Relaxed structures: Ti2WAl9

A uniaxial stress strained Ti2WAl9 along [001]. Positive strain is tensile. The atoms and the rest of the lattice relaxed, so that the only stress is the imposed one.

Ti2WAl9 (P4/mmm), -0.8% uniaxial strain along [001], relaxed in PBEsol (VASP):
{"group": "P4/mmm", "cell": {"a": 3.971, "c": 11.6}, "sites": [["Al", "1c", 0.5, 0.5, 0], ["Al", "2e", 0, 0.5, 0.5], ["Al", "2h", 0.5, 0.5, 0.3284], ["Al", "4i", 0, 0.5, 0.161], ["Ti", "2g", 0, 0, 0.3329], ["W", "1a", 0, 0, 0]]}

Ti2WAl9 (P4/mmm), -1.6% uniaxial strain along [001], relaxed in PBEsol (VASP):
{"group": "P4/mmm", "cell": {"a": 3.982, "c": 11.507}, "sites": [["Al", "1c", 0.5, 0.5, 0], ["Al", "2e", 0, 0.5, 0.5], ["Al", "2h", 0.5, 0.5, 0.3283], ["Al", "4i", 0, 0.5, 0.1608], ["Ti", "2g", 0, 0, 0.3325], ["W", "1a", 0, 0, 0]]}

Ti2WAl9 (P4/mmm), -2.4% uniaxial strain along [001], relaxed in PBEsol (VASP):
{"group": "P4/mmm", "cell": {"a": 3.993, "c": 11.413}, "sites": [["Al", "1c", 0.5, 0.5, 0], ["Al", "2e", 0, 0.5, 0.5], ["Al", "2h", 0.5, 0.5, 0.3283], ["Al", "4i", 0, 0.5, 0.1606], ["Ti", "2g", 0, 0, 0.3321], ["W", "1a", 0, 0, 0]]}

Ti2WAl9 (P4/mmm), -2.4% uniaxial strain along [001], other dimensions held, relaxed in PBEsol (VASP):
{"group": "P4/mmm", "cell": {"a": 3.96, "c": 11.413}, "sites": [["Al", "1c", 0.5, 0.5, 0], ["Al", "2e", 0, 0.5, 0.5], ["Al", "2h", 0.5, 0.5, 0.3286], ["Al", "4i", 0, 0.5, 0.1612], ["Ti", "2g", 0, 0, 0.3325], ["W", "1a", 0, 0, 0]]}
